Relaxed structures: Ti6Al2C

The outermost plane of Al on both faces of a (111) film of Ti6Al2C was replaced by Ga, Cd or In. The film has 27 atoms in its cell. They relaxed, at the in-plane lattice that an earlier step gave it.

A (111) film of Ti6Al2C, about 14 Å thick (on the ordered crystal's own axes), spin-polarized, relaxed in PBEsol:
27
Lattice="5.7718 0 0 -2.8859 4.9985 0 0 0 24.8323" pbc="T T F"
Al 0 0 6.45
Ti 2.886 0.007 6.536
Ti 1.449 2.496 6.536
Ti 4.323 2.496 6.536
C 0 3.332 7.702
Al 2.886 1.666 8.841
Ti 0 1.63 8.904
Ti -1.474 4.184 8.904
Ti 1.474 4.184 8.904
Ti 1.423 0.822 11.193
Ti 4.349 0.822 11.193
Al 0 3.332 11.246
Ti 2.886 3.355 11.193
C 2.886 1.666 12.416
Al 0 0 13.586
Ti -1.423 2.511 13.639
Ti 1.423 2.511 13.639
Ti 0 4.975 13.639
Ti 0 1.702 15.928
Ti -1.412 4.147 15.928
Ti 1.412 4.147 15.928
Al 2.886 1.666 15.992
C 0 0 17.13
Ti 1.449 0.837 18.296
Ti 4.323 0.837 18.296
Ti 2.886 3.325 18.296
Al 0 3.332 18.383

A (111) film of Ti6Al2C, about 14 Å thick (on the ordered crystal's own axes), spin-polarized, relaxed in r2SCAN (doubtful):
27
Lattice="5.7718 0 0 -2.8859 4.9985 0 0 0 24.8323" pbc="T T F"
Al 0 0 6.404
Ti 2.886 0.015 6.439
Ti 1.456 2.492 6.439
Ti 4.316 2.492 6.439
C 0 3.332 7.63
Al 2.886 1.666 8.8
Ti 0 1.645 8.878
Ti -1.461 4.176 8.878
Ti 1.461 4.176 8.878
Ti 1.421 0.82 11.188
Ti 4.351 0.82 11.188
Al 0 3.332 11.238
Ti 2.886 3.358 11.188
C 2.886 1.666 12.416
Al 0 0 13.594
Ti -1.421 2.512 13.644
Ti 1.421 2.512 13.644
Ti 0 4.973 13.644
Ti 0 1.687 15.954
Al 2.886 1.666 16.033
Ti -1.425 4.155 15.954
Ti 1.425 4.155 15.954
C 0 0 17.202
Ti 1.456 0.84 18.393
Ti 4.316 0.84 18.393
Al 0 3.332 18.428
Ti 2.886 3.318 18.393

A (111) film of Ti6Al2C, about 14 Å thick (on the ordered crystal's own axes), with Ga for the outermost Al, spin-polarized, relaxed in PBEsol:
27
Lattice="5.7718 0 0 -2.8859 4.9985 0 0 0 24.9329" pbc="T T F"
Ga 0 0 6.531
Ti 2.886 0.008 6.59
Ti 1.45 2.495 6.59
Ti 4.322 2.495 6.59
C 0 3.332 7.746
Al 2.886 1.666 8.892
Ti 0 1.636 8.961
Ti -1.469 4.181 8.961
Ti 1.469 4.181 8.961
Ti 1.422 0.821 11.243
Ti 4.349 0.821 11.243
Ti 2.886 3.356 11.243
Al 0 3.332 11.298
C 2.886 1.666 12.466
Al 0 0 13.635
Ti -1.422 2.511 13.69
Ti 1.422 2.511 13.69
Ti 0 4.975 13.69
Ti 0 1.697 15.972
Al 2.886 1.666 16.04
Ti -1.416 4.15 15.972
Ti 1.416 4.15 15.972
C 0 0 17.187
Ti 1.45 0.837 18.343
Ti 4.322 0.837 18.343
Ti 2.886 3.324 18.343
Ga 0 3.332 18.402

A (111) film of Ti6Al2C, about 14 Å thick (on the ordered crystal's own axes), with Ga for the outermost Al, spin-polarized, relaxed in r2SCAN (doubtful):
27
Lattice="5.7718 0 0 -2.8859 4.9985 0 0 0 24.9329" pbc="T T F"
Ga 0 0 6.487
Ti 2.886 0.016 6.493
Ti 1.457 2.491 6.493
Ti 4.315 2.491 6.493
C 0 3.332 7.677
Ti 0 1.651 8.935
Al 2.886 1.666 8.854
Ti -1.456 4.173 8.935
Ti 1.456 4.173 8.935
Ti 1.419 0.819 11.241
Ti 4.353 0.819 11.241
Ti 2.886 3.36 11.241
Al 0 3.332 11.288
C 2.886 1.666 12.466
Al 0 0 13.645
Ti -1.419 2.513 13.692
Ti 1.419 2.513 13.692
Ti 0 4.971 13.692
Ti 0 1.682 15.998
Ti -1.43 4.158 15.998
Ti 1.43 4.158 15.998
Al 2.886 1.666 16.079
C 0 0 17.256
Ti 1.457 0.841 18.44
Ti 4.315 0.841 18.44
Ga 0 3.332 18.446
Ti 2.886 3.316 18.44

A (111) film of Ti6Al2C, about 14 Å thick (on the ordered crystal's own axes), with Cd for the outermost Al, spin-polarized, relaxed in PBEsol:
27
Lattice="5.7718 0 0 -2.8859 4.9985 0 0 0 24.9329" pbc="T T F"
Cd 0 0 6.464
Ti -1.437 2.503 6.531
Ti 1.437 2.503 6.531
Ti 0 4.992 6.531
C 0 3.332 7.702
Al 2.886 1.666 8.835
Ti 0 1.695 9.001
Ti -1.418 4.151 9.001
Ti 1.418 4.151 9.001
Ti 1.432 0.827 11.23
Ti 4.34 0.827 11.23
Ti 2.886 3.345 11.23
Al 0 3.332 11.333
C 2.886 1.666 12.466
Al 0 0 13.6
Ti -1.432 2.506 13.703
Ti 1.432 2.506 13.703
Ti 0 4.986 13.703
Ti 0 1.637 15.932
Ti -1.468 4.18 15.932
Ti 1.468 4.18 15.932
Al 2.886 1.666 16.098
C 0 0 17.231
Ti 1.437 0.83 18.402
Ti 4.334 0.83 18.402
Ti 2.886 3.339 18.402
Cd 0 3.332 18.469

A (111) film of Ti6Al2C, about 14 Å thick (on the ordered crystal's own axes), with Cd for the outermost Al, spin-polarized, relaxed in r2SCAN (doubtful):
27
Lattice="5.7718 0 0 -2.8859 4.9985 0 0 0 24.9329" pbc="T T F"
Cd 0 0 6.417
Ti 2.886 0 6.446
Ti -1.443 2.499 6.446
Ti 1.443 2.499 6.446
C 0 3.332 7.627
Al 2.886 1.666 8.778
Ti 0 1.704 8.965
Ti -1.41 4.147 8.965
Ti 1.41 4.147 8.965
Ti 1.432 0.827 11.218
Ti 4.34 0.827 11.218
Ti 2.886 3.345 11.218
Al 0 3.332 11.321
C 2.886 1.666 12.466
Al 0 0 13.612
Ti -1.432 2.506 13.715
Ti 1.432 2.506 13.715
Ti 0 4.986 13.715
Ti 0 1.629 15.967
Ti -1.475 4.184 15.967
Ti 1.475 4.184 15.967
Al 2.886 1.666 16.155
C 0 0 17.306
Ti 1.443 0.833 18.487
Ti 4.329 0.833 18.487
Cd 0 3.332 18.516
Ti 2.886 3.332 18.487

A (111) film of Ti6Al2C, about 14 Å thick (on the ordered crystal's own axes), with In for the outermost Al, spin-polarized, relaxed in PBEsol:
27
Lattice="5.7718 0 0 -2.8859 4.9985 0 0 0 24.9329" pbc="T T F"
In 0 0 6.222
Ti 2.886 0.02 6.594
Ti 1.46 2.489 6.594
Ti 4.311 2.489 6.594
C 0 3.332 7.724
Al 2.886 1.666 8.873
Ti 0 1.66 8.976
Ti -1.448 4.169 8.976
Ti 1.448 4.169 8.976
Ti 1.428 0.824 11.233
Ti 4.344 0.824 11.233
Ti 2.886 3.35 11.233
Al 0 3.332 11.311
C 2.886 1.666 12.466
Al 0 0 13.621
Ti -1.428 2.508 13.7
Ti 1.428 2.508 13.7
Ti 0 4.981 13.7
Ti 0 1.672 15.957
Ti -1.438 4.162 15.957
Ti 1.438 4.162 15.957
Al 2.886 1.666 16.06
C 0 0 17.209
Ti 1.46 0.843 18.339
Ti 4.311 0.843 18.339
Ti 2.886 3.312 18.339
In 0 3.332 18.71

A (111) film of Ti6Al2C, about 14 Å thick (on the ordered crystal's own axes), with In for the outermost Al, spin-polarized, relaxed in r2SCAN (doubtful):
27
Lattice="5.7718 0 0 -2.8859 4.9985 0 0 0 24.9329" pbc="T T F"
In 0 0 6.193
Ti 2.886 0.008 6.479
Ti 1.45 2.495 6.479
Ti 4.322 2.495 6.479
C 0 3.332 7.655
Al 2.886 1.666 8.842
Ti 0 1.675 8.955
Ti -1.436 4.161 8.955
Ti 1.436 4.161 8.955
Ti 1.425 0.822 11.229
Ti 4.347 0.822 11.229
Ti 2.886 3.354 11.229
Al 0 3.332 11.299
C 2.886 1.666 12.466
Al 0 0 13.634
Ti -1.425 2.51 13.703
Ti 1.425 2.51 13.703
Ti 0 4.977 13.703
Ti 0 1.658 15.978
Ti -1.45 4.17 15.978
Ti 1.45 4.17 15.978
Al 2.886 1.666 16.091
C 0 0 17.278
Ti 1.45 0.837 18.454
Ti 4.322 0.837 18.454
Ti 2.886 3.324 18.454
In 0 3.332 18.74
